Relaxed structures: InGaP2

Biaxial strain was applied to InGaP2 in the (0001) plane. Positive strain is tensile. The atoms and the rest of the lattice relaxed, so that the only stress is the imposed one.

InGaP2 (P3m1), -2.4% biaxial strain in the (0001) plane, relaxed in PBEsol (VASP):
{"group": "P3m1", "cell": {"a": 3.89, "c": 6.671}, "sites": [["Ga", "1a", 0, 0, 0.5017], ["In", "1c", "2/3", "1/3", 0.0065], ["P", "1a", 0, 0, 0.8535], ["P", "1c", "2/3", "1/3", 0.3863]]}

InGaP2 (P3m1), -2.4% biaxial strain in the (0001) plane, relaxed in r2SCAN (VASP):
{"group": "P3m1", "cell": {"a": 3.905, "c": 6.691}, "sites": [["Ga", "1a", 0, 0, 0.502], ["In", "1c", "2/3", "1/3", 0.006], ["P", "1a", 0, 0, 0.8536], ["P", "1c", "2/3", "1/3", 0.3865]]}

InGaP2 (P3m1), -1.2% biaxial strain in the (0001) plane, relaxed in PBEsol (VASP):
{"group": "P3m1", "cell": {"a": 3.938, "c": 6.632}, "sites": [["Ga", "1a", 0, 0, 0.5007], ["In", "1c", "2/3", "1/3", 0.0045], ["P", "1a", 0, 0, 0.8554], ["P", "1c", "2/3", "1/3", 0.3874]]}

InGaP2 (P3m1), -1.2% biaxial strain in the (0001) plane, relaxed in r2SCAN (VASP):
{"group": "P3m1", "cell": {"a": 3.953, "c": 6.655}, "sites": [["Ga", "1a", 0, 0, 0.5012], ["In", "1c", "2/3", "1/3", 0.004], ["P", "1a", 0, 0, 0.8554], ["P", "1c", "2/3", "1/3", 0.3874]]}

InGaP2 (P3m1), +1.2% biaxial strain in the (0001) plane, relaxed in PBEsol (VASP):
{"group": "P3m1", "cell": {"a": 4.034, "c": 6.558}, "sites": [["Ga", "1a", 0, 0, 0.4991], ["In", "1c", "2/3", "1/3", 0.0006], ["P", "1a", 0, 0, 0.8591], ["P", "1c", "2/3", "1/3", 0.3893]]}

InGaP2 (P3m1), +1.2% biaxial strain in the (0001) plane, relaxed in r2SCAN (VASP):
{"group": "P3m1", "cell": {"a": 4.049, "c": 6.588}, "sites": [["Ga", "1a", 0, 0, 0.4999], ["In", "1c", "2/3", "1/3", 0.0002], ["P", "1a", 0, 0, 0.8589], ["P", "1c", "2/3", "1/3", 0.389]]}

InGaP2 (P3m1), +2.4% biaxial strain in the (0001) plane, relaxed in PBEsol (VASP):
{"group": "P3m1", "cell": {"a": 4.081, "c": 6.523}, "sites": [["Ga", "1a", 0, 0, 0.4984], ["In", "1c", "2/3", "1/3", 0.9987], ["P", "1a", 0, 0, 0.8608], ["P", "1c", "2/3", "1/3", 0.3901]]}

InGaP2 (P3m1), +2.4% biaxial strain in the (0001) plane, relaxed in r2SCAN (VASP):
{"group": "P3m1", "cell": {"a": 4.097, "c": 6.555}, "sites": [["Ga", "1a", 0, 0, 0.4992], ["In", "1c", "2/3", "1/3", 0.9985], ["P", "1a", 0, 0, 0.8606], ["P", "1c", "2/3", "1/3", 0.3897]]}

InGaP2 (P3m1), +2.4% biaxial strain in the (0001) plane, other dimensions held, relaxed in PBEsol (VASP):
{"group": "P3m1", "cell": {"a": 4.081, "c": 6.594}, "sites": [["Ga", "1a", 0, 0, 0.4994], ["In", "1c", "2/3", "1/3", 0.9994], ["P", "1a", 0, 0, 0.86], ["P", "1c", "2/3", "1/3", 0.3892]]}

InGaP2 (P3m1), +2.4% biaxial strain in the (0001) plane, other dimensions held, relaxed in r2SCAN (VASP):
{"group": "P3m1", "cell": {"a": 4.097, "c": 6.621}, "sites": [["Ga", "1a", 0, 0, 0.5001], ["In", "1c", "2/3", "1/3", 0.9991], ["P", "1a", 0, 0, 0.8599], ["P", "1c", "2/3", "1/3", 0.3889]]}
